Relaxed structures: TaPt2S3Se3

A uniaxial stress strained TaPt2S3Se3 along [1-100]. Positive strain is tensile. The atoms and the rest of the lattice relaxed, so that the only stress is the imposed one.

TaPt2S3Se3 (P3m1), relaxed in HSE06+D3(BJ):
{"group": "P3m1", "cell": {"a": 3.53, "c": 15.807}, "sites": [["Pt", "1b", "1/3", "2/3", 0.0124], ["Pt", "1b", "1/3", "2/3", 0.3274], ["S", "1c", "2/3", "1/3", 0.0894], ["S", "1c", "2/3", "1/3", 0.4051], ["S", "1c", "2/3", "1/3", 0.7598], ["Se", "1a", 0, 0, 0.2421], ["Se", "1a", 0, 0, 0.5677], ["Se", "1a", 0, 0, 0.9263], ["Ta", "1b", "1/3", "2/3", 0.6696]]}

TaPt2S3Se3 (P3m1), -0.8% uniaxial strain along [1-100], relaxed in r2SCAN+D3(BJ):
{"group": "Cm", "cell": {"a": 6.122, "b": 3.571, "c": 16.905, "beta": 90.35}, "sites": [["Pt", "2a", 0.3332, 0, 0.9911], ["Pt", "2a", 0.3338, 0, 0.6698], ["S", "2a", 0.1659, 0.5, 0.246], ["S", "2a", 0.1664, 0.5, 0.9177], ["S", "2a", 0.167, 0.5, 0.596], ["Se", "2a", 0.0002, 0, 0.4256], ["Se", "2a", 0.0006, 0, 0.751], ["Se", "2a", 0.4999, 0.5, 0.0727], ["Ta", "2a", 0.3329, 0, 0.3301]]}

TaPt2S3Se3 (P3m1), -0.8% uniaxial strain along [1-100], relaxed in rVV10:
{"group": "Cm", "cell": {"a": 6.245, "b": 3.643, "c": 16.767, "beta": 90.32}, "sites": [["Pt", "2a", 0.333, 0, 0.9898], ["Pt", "2a", 0.334, 0, 0.6706], ["S", "2a", 0.1661, 0.5, 0.2445], ["S", "2a", 0.1662, 0.5, 0.9146], ["S", "2a", 0.1672, 0.5, 0.595], ["Se", "2a", 0.0002, 0, 0.4277], ["Se", "2a", 0.0006, 0, 0.7542], ["Se", "2a", 0.4997, 0.5, 0.0739], ["Ta", "2a", 0.333, 0, 0.3298]]}

TaPt2S3Se3 (P3m1), -0.8% uniaxial strain along [1-100], relaxed in HSE06+D3(BJ):
{"group": "Cm", "cell": {"a": 6.065, "b": 3.538, "c": 15.871, "beta": 90.34}, "sites": [["Pt", "2a", 0.3331, 0, 0.988], ["Pt", "2a", 0.3338, 0, 0.6722], ["S", "2a", 0.1662, 0.5, 0.2402], ["S", "2a", 0.1665, 0.5, 0.911], ["S", "2a", 0.1671, 0.5, 0.5945], ["Se", "2a", 0.0001, 0, 0.432], ["Se", "2a", 0.0004, 0, 0.7576], ["Se", "2a", 0.4998, 0.5, 0.0742], ["Ta", "2a", 0.3331, 0, 0.3303]]}

TaPt2S3Se3 (P3m1), -1.6% uniaxial strain along [1-100], relaxed in r2SCAN+D3(BJ):
{"group": "Cm", "cell": {"a": 6.073, "b": 3.579, "c": 16.973, "beta": 90.74}, "sites": [["Pt", "2a", 0.3329, 0, 0.9914], ["Pt", "2a", 0.3345, 0, 0.6694], ["S", "2a", 0.165, 0.5, 0.246], ["S", "2a", 0.1658, 0.5, 0.918], ["S", "2a", 0.1674, 0.5, 0.5957], ["Se", "2a", 0.0005, 0, 0.4255], ["Se", "2a", 0.0014, 0, 0.7508], ["Se", "2a", 0.4998, 0.5, 0.0731], ["Ta", "2a", 0.3325, 0, 0.3301]]}

TaPt2S3Se3 (P3m1), -1.6% uniaxial strain along [1-100], relaxed in rVV10:
{"group": "Cm", "cell": {"a": 6.195, "b": 3.651, "c": 16.834, "beta": 90.66}, "sites": [["Pt", "2a", 0.3329, 0, 0.9901], ["Pt", "2a", 0.3344, 0, 0.6703], ["S", "2a", 0.1655, 0.5, 0.2446], ["S", "2a", 0.166, 0.5, 0.9148], ["S", "2a", 0.1675, 0.5, 0.5947], ["Se", "2a", 0.0004, 0, 0.4276], ["Se", "2a", 0.0011, 0, 0.754], ["Se", "2a", 0.4996, 0.5, 0.0742], ["Ta", "2a", 0.3327, 0, 0.3298]]}

TaPt2S3Se3 (P3m1), -1.6% uniaxial strain along [1-100], relaxed in HSE06+D3(BJ):
{"group": "Cm", "cell": {"a": 6.016, "b": 3.547, "c": 15.938, "beta": 90.7}, "sites": [["Pt", "2a", 0.3328, 0, 0.9885], ["Pt", "2a", 0.3344, 0, 0.6717], ["S", "2a", 0.1655, 0.5, 0.2403], ["S", "2a", 0.1661, 0.5, 0.9114], ["S", "2a", 0.1677, 0.5, 0.594], ["Se", "2a", 0.0003, 0, 0.4319], ["Se", "2a", 0.001, 0, 0.7572], ["Se", "2a", 0.4994, 0.5, 0.0747], ["Ta", "2a", 0.3328, 0, 0.3303]]}

TaPt2S3Se3 (P3m1), -2.4% uniaxial strain along [1-100], relaxed in r2SCAN+D3(BJ):
{"group": "Cm", "cell": {"a": 6.024, "b": 3.587, "c": 17.04, "beta": 91.18}, "sites": [["Pt", "2a", 0.3325, 0, 0.9918], ["Pt", "2a", 0.3353, 0, 0.6691], ["S", "2a", 0.1638, 0.5, 0.2461], ["S", "2a", 0.1651, 0.5, 0.9183], ["S", "2a", 0.1678, 0.5, 0.5953], ["Se", "2a", 0.0011, 0, 0.4254], ["Se", "2a", 0.0026, 0, 0.7505], ["Se", "2a", 0.4998, 0.5, 0.0735], ["Ta", "2a", 0.3321, 0, 0.3301]]}

TaPt2S3Se3 (P3m1), -2.4% uniaxial strain along [1-100], relaxed in rVV10:
{"group": "Cm", "cell": {"a": 6.145, "b": 3.659, "c": 16.905, "beta": 91.03}, "sites": [["Pt", "2a", 0.3331, 0, 0.9904], ["Pt", "2a", 0.3346, 0, 0.67], ["S", "2a", 0.1646, 0.5, 0.2447], ["S", "2a", 0.166, 0.5, 0.915], ["S", "2a", 0.1675, 0.5, 0.5944], ["Se", "2a", 0.0006, 0, 0.4275], ["Se", "2a", 0.0015, 0, 0.7537], ["Se", "2a", 0.5, 0.5, 0.0745], ["Ta", "2a", 0.3322, 0, 0.3298]]}

TaPt2S3Se3 (P3m1), -2.4% uniaxial strain along [1-100], relaxed in HSE06+D3(BJ):
{"group": "Cm", "cell": {"a": 5.968, "b": 3.555, "c": 16.005, "beta": 91.08}, "sites": [["Pt", "2a", 0.3323, 0, 0.9889], ["Pt", "2a", 0.3351, 0, 0.6712], ["S", "2a", 0.1647, 0.5, 0.2405], ["S", "2a", 0.1656, 0.5, 0.9118], ["S", "2a", 0.1683, 0.5, 0.5935], ["Se", "2a", 0.0008, 0, 0.4317], ["Se", "2a", 0.0018, 0, 0.7568], ["Se", "2a", 0.4991, 0.5, 0.0752], ["Ta", "2a", 0.3325, 0, 0.3304]]}

TaPt2S3Se3 (P3m1), -2.4% uniaxial strain along [1-100], other dimensions held, relaxed in r2SCAN+D3(BJ):
{"group": "Cm", "cell": {"a": 6.023, "b": 3.563, "c": 16.839, "beta": 90.0}, "sites": [["Pt", "2a", 0.331, 0, 0.0086], ["Pt", "2a", 0.3352, 0, 0.3308], ["S", "2a", 0.167, 0.5, 0.0831], ["S", "2a", 0.1697, 0.5, 0.755], ["S", "2a", 0.1711, 0.5, 0.4057], ["Se", "2a", 0.4947, 0.5, 0.9256], ["Se", "2a", 0.4983, 0.5, 0.5732], ["Se", "2a", 0.4989, 0.5, 0.2481], ["Ta", "2a", 0.334, 0, 0.6698]]}

TaPt2S3Se3 (P3m1), -2.4% uniaxial strain along [1-100], other dimensions held, relaxed in rVV10:
{"group": "Cm", "cell": {"a": 6.145, "b": 3.635, "c": 16.7, "beta": 90.0}, "sites": [["Pt", "2a", 0.3309, 0, 0.0099], ["Pt", "2a", 0.3354, 0, 0.3299], ["S", "2a", 0.1666, 0.5, 0.0862], ["S", "2a", 0.1697, 0.5, 0.7565], ["S", "2a", 0.1711, 0.5, 0.4067], ["Se", "2a", 0.4947, 0.5, 0.9245], ["Se", "2a", 0.4985, 0.5, 0.5712], ["Se", "2a", 0.4992, 0.5, 0.245], ["Ta", "2a", 0.334, 0, 0.6701]]}

TaPt2S3Se3 (P3m1), -2.4% uniaxial strain along [1-100], other dimensions held, relaxed in HSE06+D3(BJ):
{"group": "Cm", "cell": {"a": 5.967, "b": 3.53, "c": 15.808, "beta": 90.0}, "sites": [["Pt", "2a", 0.3311, 0, 0.0117], ["Pt", "2a", 0.3352, 0, 0.3283], ["S", "2a", 0.1671, 0.5, 0.0899], ["S", "2a", 0.1695, 0.5, 0.7607], ["S", "2a", 0.1711, 0.5, 0.4072], ["Se", "2a", 0.4948, 0.5, 0.9241], ["Se", "2a", 0.4983, 0.5, 0.5668], ["Se", "2a", 0.4989, 0.5, 0.2416], ["Ta", "2a", 0.334, 0, 0.6696]]}
